Relaxed structures: MgZn2O3

One point defect at a time was put into MgZn2O3: Zn vacancy (site 1 of 2); Mg vacancy; Zn-on-Mg antisite. The perfect cell has 48 atoms. Its lattice was held, and the atoms relaxed.

MgZn2O3 (P63mc), relaxed in r2SCAN+D4:
{"group": "P6_3mc", "cell": {"a": 3.243, "c": 15.429}, "sites": [["Mg", "2b", "1/3", "2/3", 0.5019], ["O", "2b", "1/3", "2/3", 0.0384], ["O", "2b", "1/3", "2/3", 0.3739], ["O", "2b", "1/3", "2/3", 0.7055], ["Zn", "2b", "1/3", "2/3", 0.1664], ["Zn", "2b", "1/3", "2/3", 0.8337]]}

A neutral Zn vacancy (site 1 of 2) in MgZn2O3 (P63mc), 48-atom cell, spin-polarized, relaxed in r2SCAN:
{"group": "P3m1", "cell": {"a": 6.503, "c": 15.48}, "sites": [["Mg", "1a", 0, 0, 0.5054], ["Mg", "1b", "1/3", "2/3", 0.0028], ["Mg", "3d", 0.3343, 0.1671, 0.0027], ["Mg", "3d", 0.5002, 0.0004, 0.5016], ["O", "1a", 0, 0, 0.0383], ["O", "1a", 0, 0, 0.3759], ["O", "1a", 0, 0, 0.6921], ["O", "1b", "1/3", "2/3", 0.2064], ["O", "1b", "1/3", "2/3", 0.5373], ["O", "1b", "1/3", "2/3", 0.8735], ["O", "3d", 0.001, 0.5005, 0.7045], ["O", "3d", 0.0012, 0.5006, 0.0399], ["O", "3d", 0.3325, 0.1662, 0.2063], ["O", "3d", 0.3362, 0.1681, 0.5379], ["O", "3d", 0.3658, 0.1829, 0.8752], ["O", "3d", 0.5, 0.0001, 0.3736], ["Zn", "1a", 0, 0, 0.1663], ["Zn", "1b", "1/3", "2/3", 0.3343], ["Zn", "1b", "1/3", "2/3", 0.6646], ["Zn", "3d", 0.0002, 0.5001, 0.1675], ["Zn", "3d", 0.003, 0.5015, 0.8316], ["Zn", "3d", 0.3318, 0.1659, 0.3346], ["Zn", "3d", 0.332, 0.166, 0.667]]}

A neutral Zn vacancy (site 1 of 2) in MgZn2O3 (P63mc), 48-atom cell, spin-polarized, relaxed in PBEsol:
{"group": "P3m1", "cell": {"a": 6.504, "c": 15.481}, "sites": [["Mg", "1b", "1/3", "2/3", 0.5084], ["Mg", "1c", "2/3", "1/3", 0.0025], ["Mg", "3d", 0.1666, 0.3331, 0.0015], ["Mg", "3d", 0.3331, 0.1666, 0.5017], ["O", "1b", "1/3", "2/3", 0.0392], ["O", "1b", "1/3", "2/3", 0.377], ["O", "1b", "1/3", "2/3", 0.6866], ["O", "1c", "2/3", "1/3", 0.2061], ["O", "1c", "2/3", "1/3", 0.5382], ["O", "1c", "2/3", "1/3", 0.8724], ["O", "3d", 0.1527, 0.3055, 0.8744], ["O", "3d", 0.1643, 0.3285, 0.5379], ["O", "3d", 0.1671, 0.3342, 0.2069], ["O", "3d", 0.3338, 0.1669, 0.373], ["O", "3d", 0.3342, 0.1671, 0.7048], ["O", "3d", 0.3342, 0.1671, 0.0401], ["Zn", "1b", "1/3", "2/3", 0.1661], ["Zn", "1c", "2/3", "1/3", 0.3336], ["Zn", "1c", "2/3", "1/3", 0.6654], ["Zn", "3d", 0.1667, 0.3335, 0.6673], ["Zn", "3d", 0.1679, 0.3357, 0.3351], ["Zn", "3d", 0.3329, 0.1664, 0.1671], ["Zn", "3d", 0.333, 0.1665, 0.8332]]}

A neutral Mg vacancy in MgZn2O3 (P63mc), 48-atom cell, spin-polarized, relaxed in r2SCAN:
{"group": "P3m1", "cell": {"a": 6.503, "c": 15.48}, "sites": [["Mg", "1c", "2/3", "1/3", 0.5025], ["Mg", "3d", 0.1665, 0.3329, 0.5025], ["Mg", "3d", 0.5038, 0.0076, 0.998], ["O", "1a", 0, 0, 0.2073], ["O", "1a", 0, 0, 0.5393], ["O", "1a", 0, 0, 0.863], ["O", "1c", "2/3", "1/3", 0.0385], ["O", "1c", "2/3", "1/3", 0.3751], ["O", "1c", "2/3", "1/3", 0.7034], ["O", "3d", 0.0001, 0.5001, 0.5383], ["O", "3d", 0.1666, 0.3332, 0.3747], ["O", "3d", 0.1675, 0.3351, 0.7045], ["O", "3d", 0.186, 0.372, 0.044], ["O", "3d", 0.5004, 0.0009, 0.8712], ["O", "3d", 0.5005, 0.0009, 0.2074], ["Zn", "1a", 0, 0, 0.3356], ["Zn", "1a", 0, 0, 0.6676], ["Zn", "1c", "2/3", "1/3", 0.1669], ["Zn", "1c", "2/3", "1/3", 0.8305], ["Zn", "3d", 0.0011, 0.5005, 0.6657], ["Zn", "3d", 0.1652, 0.3304, 0.8337], ["Zn", "3d", 0.1656, 0.3312, 0.1671], ["Zn", "3d", 0.5002, 0.0004, 0.3348]]}

A neutral Mg vacancy in MgZn2O3 (P63mc), 48-atom cell, spin-polarized, relaxed in PBEsol:
{"group": "P3m1", "cell": {"a": 6.504, "c": 15.481}, "sites": [["Mg", "1c", "2/3", "1/3", 0.5025], ["Mg", "3d", 0.1664, 0.3328, 0.5031], ["Mg", "3d", 0.5028, 0.0055, 0.9994], ["O", "1a", 0, 0, 0.208], ["O", "1a", 0, 0, 0.5402], ["O", "1a", 0, 0, 0.8595], ["O", "1c", "2/3", "1/3", 0.0389], ["O", "1c", "2/3", "1/3", 0.3745], ["O", "1c", "2/3", "1/3", 0.704], ["O", "3d", 0.1667, 0.3333, 0.3747], ["O", "3d", 0.1679, 0.3359, 0.7045], ["O", "3d", 0.1826, 0.3652, 0.0436], ["O", "3d", 0.5001, 0.0002, 0.5388], ["O", "3d", 0.5003, 0.0005, 0.2074], ["O", "3d", 0.5003, 0.0005, 0.8711], ["Zn", "1a", 0, 0, 0.3355], ["Zn", "1a", 0, 0, 0.6687], ["Zn", "1c", "2/3", "1/3", 0.1663], ["Zn", "1c", "2/3", "1/3", 0.8315], ["Zn", "3d", 0.0006, 0.5003, 0.666], ["Zn", "3d", 0.165, 0.3299, 0.1651], ["Zn", "3d", 0.1656, 0.3312, 0.8341], ["Zn", "3d", 0.5, 0, 0.3342]]}

A neutral Zn-on-Mg antisite in MgZn2O3 (P63mc), 48-atom cell, relaxed in r2SCAN:
{"group": "P3m1", "cell": {"a": 6.503, "c": 15.48}, "sites": [["Mg", "1c", "2/3", "1/3", 0.5018], ["Mg", "3d", 0.1667, 0.3334, 0.502], ["Mg", "3d", 0.5008, 0.0016, 0.0015], ["O", "1a", 0, 0, 0.2064], ["O", "1a", 0, 0, 0.5385], ["O", "1a", 0, 0, 0.8725], ["O", "1c", "2/3", "1/3", 0.0387], ["O", "1c", "2/3", "1/3", 0.3739], ["O", "1c", "2/3", "1/3", 0.7053], ["O", "3d", 0.0001, 0.5001, 0.2055], ["O", "3d", 0.1667, 0.3335, 0.7054], ["O", "3d", 0.1668, 0.3336, 0.374], ["O", "3d", 0.1675, 0.335, 0.0388], ["O", "3d", 0.5, 0.0001, 0.5385], ["O", "3d", 0.5001, 0.0002, 0.8737], ["Zn", "1a", 0, 0, 0.0014], ["Zn", "1a", 0, 0, 0.3343], ["Zn", "1a", 0, 0, 0.6664], ["Zn", "1c", "2/3", "1/3", 0.1665], ["Zn", "1c", "2/3", "1/3", 0.8333], ["Zn", "3d", 0, 0.5, 0.6663], ["Zn", "3d", 0.0001, 0.5, 0.3336], ["Zn", "3d", 0.1661, 0.3321, 0.1667], ["Zn", "3d", 0.1671, 0.3342, 0.8336]]}

A neutral Zn-on-Mg antisite in MgZn2O3 (P63mc), 48-atom cell, relaxed in PBEsol:
{"group": "P3m1", "cell": {"a": 6.504, "c": 15.481}, "sites": [["Mg", "1c", "2/3", "1/3", 0.5019], ["Mg", "3d", 0.1667, 0.3334, 0.5021], ["Mg", "3d", 0.5009, 0.0017, 0.0015], ["O", "1a", 0, 0, 0.2065], ["O", "1a", 0, 0, 0.5388], ["O", "1a", 0, 0, 0.8726], ["O", "1c", "2/3", "1/3", 0.039], ["O", "1c", "2/3", "1/3", 0.3735], ["O", "1c", "2/3", "1/3", 0.7053], ["O", "3d", 0.0002, 0.5001, 0.2055], ["O", "3d", 0.1667, 0.3334, 0.7055], ["O", "3d", 0.1668, 0.3337, 0.3737], ["O", "3d", 0.1671, 0.3342, 0.039], ["O", "3d", 0.5, 0.0001, 0.5388], ["O", "3d", 0.5001, 0.0002, 0.8734], ["Zn", "1a", 0, 0, 0.0015], ["Zn", "1a", 0, 0, 0.3343], ["Zn", "1a", 0, 0, 0.6664], ["Zn", "1c", "2/3", "1/3", 0.1665], ["Zn", "1c", "2/3", "1/3", 0.8331], ["Zn", "3d", 0, 0.5, 0.6663], ["Zn", "3d", 0.0001, 0.5, 0.3335], ["Zn", "3d", 0.1659, 0.3319, 0.1667], ["Zn", "3d", 0.1671, 0.3341, 0.8335]]}
